Ag2GaAlO4 (C2/m)

This crystal was built from Na2GaAlO4 (C2/m; itself made from LiAlO2 by substitution) by replacing Na by Ag.

VASP relaxed the cell in PBEsol, with PBE PAW potentials (O, Al, Ga_d, Ag), a 520 eV cutoff, Gaussian smearing of 0.02 eV. That geometry also served for the hybrid HSE06@PBE (GPAW). A copy was also relaxed with the machine-learned potential SevenNet-l3i5.

Computing times, on virtual CPUs of a shared server
Method | k-points | One run
PBEsol (VASP) | 9×5×9 | not given
rSCAN (VASP) | 9×5×9 | not given
HSE06@PBE (GPAW) | 5×3×5 | 7.8 min on 4 CPUs
SevenNet-l3i5 | n/a | under 1 s on 1 CPU
One run is the wall time to compute the 8-atom cell from scratch, at fixed geometry with those k-points, plus any analysis of its bands, orbitals and charges, which differs between methods.

The cell's proportions changed by 23% as it relaxed. A machine-learned potential finds that this structure, once disturbed, distorts and gains at least 121 meV per atom.

{"space_group": "C2/m (No. 12)", "abc_angstrom": [11.84, 2.885, 5.085], "angles": [90, 91.43, 90], "sites": [["O", "4i", 0.0846, 0, 0.1647], ["O", "4i", 0.4135, 0, 0.3158], ["Ag", "4i", 0.749, 0, 0.249], ["Al", "2b", 0, 0.5, 0], ["Ga", "2c", 0, 0, 0.5]]}

Al has 6 O at 1.93 Å; Ga has 6 O at 1.99 to 2.00 Å; Ag has 4 O at 2.44 to 2.45 Å.

At 0 K, PBEsol finds it unstable against strain.

Property | Method and value
Band gap (eV) | PBEsol gives 0.24, HSE06@PBE gives 1.64
Formation energy (eV/atom) | PBEsol gives −1.565, SevenNet-l3i5 gives −1.501
Volume per atom (Å³) | PBEsol gives 10.85, SevenNet-l3i5 gives 11.28
Highest TO phonon at Γ (cm⁻¹) | PBEsol gives 581, SevenNet-l3i5 gives 595